Relaxed structures: SrPdAl3

In SrPdAl3, every Al atom was replaced by Zn, Ga or Sn. Each began in the structure of SrPdAl3, and the atoms and the lattice relaxed within its symmetry.

SrPdAl3 (I4mm), relaxed in AM05 (VASP):
{"group": "I4mm", "cell": {"a": 4.329, "c": 10.952}, "sites": [["Al", "2a", 0, 0, 0.3979], ["Al", "4b", 0, 0.5, 0.2461], ["Pd", "2a", 0, 0, 0.6275], ["Sr", "2a", 0, 0, 0.999]]}

SrPdAl3 (I4mm), relaxed in r2SCAN-L (VASP):
{"group": "I4mm", "cell": {"a": 4.335, "c": 11.063}, "sites": [["Al", "2a", 0, 0, 0.3946], ["Al", "4b", 0, 0.5, 0.248], ["Pd", "2a", 0, 0, 0.6263], ["Sr", "2a", 0, 0, 0.9998]]}

SrPdZn3 (I4mm), relaxed in PBEsol (our DFT code):
{"group": "I4mm", "cell": {"a": 4.284, "c": 10.637}, "sites": [["Pd", "2a", 0, 0, 0.6212], ["Sr", "2a", 0, 0, 0.0062], ["Zn", "2a", 0, 0, 0.3851], ["Zn", "4b", 0, 0.5, 0.2521]]}

SrPdZn3 (I4mm), relaxed in AM05 (VASP):
{"group": "I4mm", "cell": {"a": 4.301, "c": 10.649}, "sites": [["Pd", "2a", 0, 0, 0.6216], ["Sr", "2a", 0, 0, 0.006], ["Zn", "2a", 0, 0, 0.3853], ["Zn", "4b", 0, 0.5, 0.2519]]}

SrPdZn3 (I4mm), relaxed in r2SCAN+rVV10 (our DFT code):
{"group": "I4mm", "cell": {"a": 4.306, "c": 10.611}, "sites": [["Pd", "2a", 0, 0, 0.6218], ["Sr", "2a", 0, 0, 0.0059], ["Zn", "2a", 0, 0, 0.3839], ["Zn", "4b", 0, 0.5, 0.2525]]}

SrPdZn3 (I4mm), relaxed in HSE06 (our DFT code):
{"group": "I4mm", "cell": {"a": 4.34, "c": 11.036}, "sites": [["Pd", "2a", 0, 0, 0.6206], ["Sr", "2a", 0, 0, 0.0067], ["Zn", "2a", 0, 0, 0.3885], ["Zn", "4b", 0, 0.5, 0.2504]]}

SrPdGa3 (I4mm), relaxed in PBEsol (our DFT code):
{"group": "I4mm", "cell": {"a": 4.33, "c": 10.679}, "sites": [["Ga", "2a", 0, 0, 0.3938], ["Ga", "4b", 0, 0.5, 0.2485], ["Pd", "2a", 0, 0, 0.6277], ["Sr", "2a", 0, 0, 0.998]]}

SrPdGa3 (I4mm), relaxed in AM05 (VASP):
{"group": "I4mm", "cell": {"a": 4.335, "c": 10.689}, "sites": [["Ga", "2a", 0, 0, 0.3938], ["Ga", "4b", 0, 0.5, 0.2485], ["Pd", "2a", 0, 0, 0.6279], ["Sr", "2a", 0, 0, 0.9979]]}

SrPdGa3 (I4mm), relaxed in r2SCAN+rVV10 (our DFT code):
{"group": "I4mm", "cell": {"a": 4.329, "c": 10.743}, "sites": [["Ga", "2a", 0, 0, 0.3924], ["Ga", "4b", 0, 0.5, 0.2491], ["Pd", "2a", 0, 0, 0.6272], ["Sr", "2a", 0, 0, 0.9988]]}

SrPdGa3 (I4mm), relaxed in r2SCAN-L (VASP):
{"group": "I4mm", "cell": {"a": 4.377, "c": 10.808}, "sites": [["Ga", "2a", 0, 0, 0.3919], ["Ga", "4b", 0, 0.5, 0.2494], ["Pd", "2a", 0, 0, 0.6273], ["Sr", "2a", 0, 0, 0.9986]]}

SrPdGa3 (I4mm), relaxed in HSE06 (our DFT code):
{"group": "I4mm", "cell": {"a": 4.354, "c": 10.909}, "sites": [["Ga", "2a", 0, 0, 0.3942], ["Ga", "4b", 0, 0.5, 0.2476], ["Pd", "2a", 0, 0, 0.6275], ["Sr", "2a", 0, 0, 0.9997]]}

SrPdSn3 (I4mm), relaxed in AM05 (VASP):
{"group": "I4mm", "cell": {"a": 4.789, "c": 11.227}, "sites": [["Pd", "2a", 0, 0, 0.6372], ["Sn", "2a", 0, 0, 0.4067], ["Sn", "4b", 0, 0.5, 0.241], ["Sr", "2a", 0, 0, 0.9906]]}

SrPdSn3 (I4mm), relaxed in r2SCAN+rVV10 (our DFT code):
{"group": "I4mm", "cell": {"a": 4.794, "c": 11.282}, "sites": [["Pd", "2a", 0, 0, 0.6366], ["Sn", "2a", 0, 0, 0.4064], ["Sn", "4b", 0, 0.5, 0.241], ["Sr", "2a", 0, 0, 0.9915]]}

SrPdGa3 (I4mm), held on the lattice of SrPdAl3, relaxed in r2SCAN (our DFT code):
{"group": "I4mm", "cell": {"a": 4.354, "c": 11.023}, "sites": [["Ga", "2a", 0, 0, 0.3929], ["Ga", "4b", 0, 0.5, 0.2488], ["Pd", "2a", 0, 0, 0.6268], ["Sr", "2a", 0, 0, 0.9993]]}

SrPdGa3 (I4mm), held on the lattice of SrPdAl3, relaxed in PBEsol (our DFT code):
{"group": "I4mm", "cell": {"a": 4.329, "c": 10.937}, "sites": [["Ga", "2a", 0, 0, 0.3944], ["Ga", "4b", 0, 0.5, 0.2484], ["Pd", "2a", 0, 0, 0.6266], ["Sr", "2a", 0, 0, 0.9988]]}

SrPdGa3 (I4mm), held on the lattice of SrPdAl3, relaxed in AM05 (VASP):
{"group": "I4mm", "cell": {"a": 4.329, "c": 10.953}, "sites": [["Ga", "2a", 0, 0, 0.3944], ["Ga", "4b", 0, 0.5, 0.2485], ["Pd", "2a", 0, 0, 0.6266], ["Sr", "2a", 0, 0, 0.9987]]}

SrPdGa3 (I4mm), held on the lattice of SrPdAl3, relaxed in r2SCAN+rVV10 (our DFT code):
{"group": "I4mm", "cell": {"a": 4.334, "c": 11.022}, "sites": [["Ga", "2a", 0, 0, 0.393], ["Ga", "4b", 0, 0.5, 0.2489], ["Pd", "2a", 0, 0, 0.6263], ["Sr", "2a", 0, 0, 0.9995]]}

SrPdGa3 (I4mm), held on the lattice of SrPdAl3, relaxed in HSE06 (our DFT code):
{"group": "I4mm", "cell": {"a": 4.357, "c": 11.029}, "sites": [["Ga", "2a", 0, 0, 0.3945], ["Ga", "4b", 0, 0.5, 0.2474], ["Pd", "2a", 0, 0, 0.6271], ["Sr", "2a", 0, 0, 0.0001]]}
